Relaxed structures: ScInN2

Films of ScInN2 with (010) faces were cut to different thicknesses. Each has the bulk's composition, and bare surfaces. Indices refer to the conventional cell of the ordered crystal (C2/m). On the cubic axes of the simpler crystal in which Sc and In aren't told apart, (010) is of the type {110}. The in-plane lattice was held at the bulk's, and all atoms relaxed.

The (010) surface of ScInN2 (C2/m), 4.9 Å film, relaxed in PBEsol (VASP):
24
Lattice="5.5732 0.0001 0 -1.7133 10.566 0 0 0 16.2359" pbc="T T F"
In 4.689 1.305 6.452
N 0.967 2.643 6.534
N -0.857 5.283 6.535
N 2.893 7.923 6.534
In -0.829 9.261 6.452
Sc 2.925 3.996 6.627
Sc 0.935 6.57 6.627
N 2.787 0 6.667
N 0 0 8.118
Sc 1.807 1.325 8.118
N 3.535 2.741 8.118
In 0.062 3.941 8.118
N 1.93 5.283 8.118
In 3.798 6.625 8.118
N 0.325 7.825 8.118
Sc 2.053 9.241 8.118
N 2.787 0 9.569
Sc 2.925 3.996 9.609
Sc 0.935 6.57 9.609
N 0.967 2.643 9.702
N -0.857 5.283 9.701
N 2.893 7.923 9.702
In 4.689 1.305 9.783
In -0.829 9.261 9.783

The (010) surface of ScInN2 (C2/m), 6.5 Å film, relaxed in PBEsol (VASP):
32
Lattice="5.5732 0.0001 0 -1.7133 10.566 0 0 0 17.8539" pbc="T T F"
N -0.857 5.283 6.451
In 4.652 1.3 6.594
N 0.963 2.553 6.551
Sc 2.915 3.993 6.638
Sc 0.945 6.573 6.638
N 2.896 8.013 6.551
In -0.792 9.266 6.594
N 2.787 0 6.707
In 0.061 3.959 7.935
N 1.93 5.283 7.949
In 3.799 6.607 7.935
Sc 1.822 1.335 8.017
N 3.624 2.69 8.024
N 0.236 7.876 8.024
Sc 2.038 9.231 8.017
N 0 0 8.182
N -0.857 5.283 9.672
N 1.093 2.593 9.83
Sc 2.895 3.948 9.837
Sc 0.965 6.618 9.837
N 2.767 7.973 9.83
N 2.787 0 9.905
In 4.655 1.324 9.919
In -0.796 9.242 9.919
N 1.93 5.283 11.147
Sc 1.802 1.29 11.216
Sc 2.058 9.276 11.216
N 3.753 2.73 11.303
In 0.065 3.983 11.26
In 3.795 6.583 11.26
N 0.107 7.836 11.303
N 0 0 11.402

The (010) surface of ScInN2 (C2/m), 8.1 Å film, relaxed in PBEsol (VASP):
40
Lattice="5.5732 0.0001 0 -1.7133 10.566 0 0 0 19.4719" pbc="T T F"
In 4.675 1.32 6.49
N 0.983 2.61 6.55
N -0.857 5.283 6.513
N 2.877 7.956 6.55
In -0.815 9.246 6.49
N 2.787 0 6.66
Sc 2.897 3.981 6.665
Sc 0.962 6.585 6.665
In 0.054 3.958 8.03
In 3.806 6.608 8.03
N 0 0 8.102
Sc 1.817 1.302 8.056
N 3.589 2.7 8.087
N 1.93 5.283 8.072
N 0.271 7.866 8.087
Sc 2.043 9.264 8.056
N 2.787 0 9.736
In 4.623 1.337 9.736
N 0.965 2.636 9.736
Sc 2.826 3.951 9.736
N -0.857 5.283 9.736
Sc 1.034 6.615 9.736
N 2.895 7.93 9.736
In -0.763 9.229 9.736
N 0 0 11.37
Sc 1.817 1.302 11.416
N 3.589 2.7 11.385
In 0.054 3.958 11.442
N 1.93 5.283 11.4
In 3.806 6.608 11.442
N 0.271 7.866 11.385
Sc 2.043 9.264 11.416
N 2.787 0 12.812
Sc 2.897 3.981 12.807
Sc 0.962 6.585 12.807
N 0.983 2.61 12.922
N 2.877 7.956 12.922
In 4.675 1.32 12.982
N -0.857 5.283 12.959
In -0.815 9.246 12.982
